Relaxed structures: Ge2Si5

In Ge2Si5, every Ge atom was replaced by C or Sn. Each began in the structure of Ge2Si5, and the atoms and the lattice relaxed within its symmetry.

C2Si5 (Imma), relaxed in PBE (VASP):
{"group": "Imma", "cell": {"a": 3.904, "b": 24.007, "c": 5.7}, "sites": [["C", "8h", 0, 0.0254, 0.9841], ["Si", "4e", 0, 0.25, 0.8725], ["Si", "8h", 0, 0.0956, 0.8682], ["Si", "8h", 0, 0.1717, 0.13]]}

Sn2Si5 (Imma), held on the lattice of Ge2Si5, relaxed in PBE (VASP):
{"group": "Imma", "cell": {"a": 3.921, "b": 27.452, "c": 5.539}, "sites": [["Si", "4e", 0, 0.25, 0.8656], ["Si", "8h", 0, 0.125, 0.86], ["Si", "8h", 0, 0.1863, 0.1375], ["Sn", "8h", 0, 0.0461, 0.0821]]}
